Relaxed structures: HfTa2C3

In HfTa2C3, every Ta atom was replaced by Ti or Zr. Each began in the structure of HfTa2C3, and the atoms and the lattice relaxed within its symmetry.

HfTa2C3 (I4/mmm), relaxed in PBE (VASP):
{"group": "I4/mmm", "cell": {"a": 3.205, "c": 13.562}, "sites": [["C", "2a", 0, 0, 0], ["C", "4e", 0, 0, 0.3312], ["Hf", "2b", 0, 0, 0.5], ["Ta", "4e", 0, 0, 0.1664]]}

HfTi2C3 (I4/mmm), relaxed in PBE (VASP):
{"group": "I4/mmm", "cell": {"a": 3.158, "c": 13.314}, "sites": [["C", "2a", 0, 0, 0], ["C", "4e", 0, 0, 0.3289], ["Hf", "2b", 0, 0, 0.5], ["Ti", "4e", 0, 0, 0.1699]]}

HfZr2C3 (I4/mmm), relaxed in PBE (VASP):
{"group": "I4/mmm", "cell": {"a": 3.316, "c": 14.069}, "sites": [["C", "2a", 0, 0, 0], ["C", "4e", 0, 0, 0.3344], ["Hf", "2b", 0, 0, 0.5], ["Zr", "4e", 0, 0, 0.1662]]}

HfZr2C3 (I4/mmm), held on the lattice of HfTa2C3, relaxed in PBE (VASP):
{"group": "I4/mmm", "cell": {"a": 3.205, "c": 13.562}, "sites": [["C", "2a", 0, 0, 0], ["C", "4e", 0, 0, 0.3342], ["Hf", "2b", 0, 0, 0.5], ["Zr", "4e", 0, 0, 0.1663]]}
